Relaxed structures: Rh

In pure Rh, a fraction x of the Rh atoms was replaced by Cu. Every composition used one cell of 4 atoms, and the atoms and the lattice relaxed.

CuRh (P4/mmm), relaxed in PBE (ABINIT):
{"group": "P4/mmm", "cell": {"a": 2.674, "c": 3.696}, "sites": [["Cu", "1a", 0, 0, 0], ["Rh", "1d", 0.5, 0.5, 0.5]]}
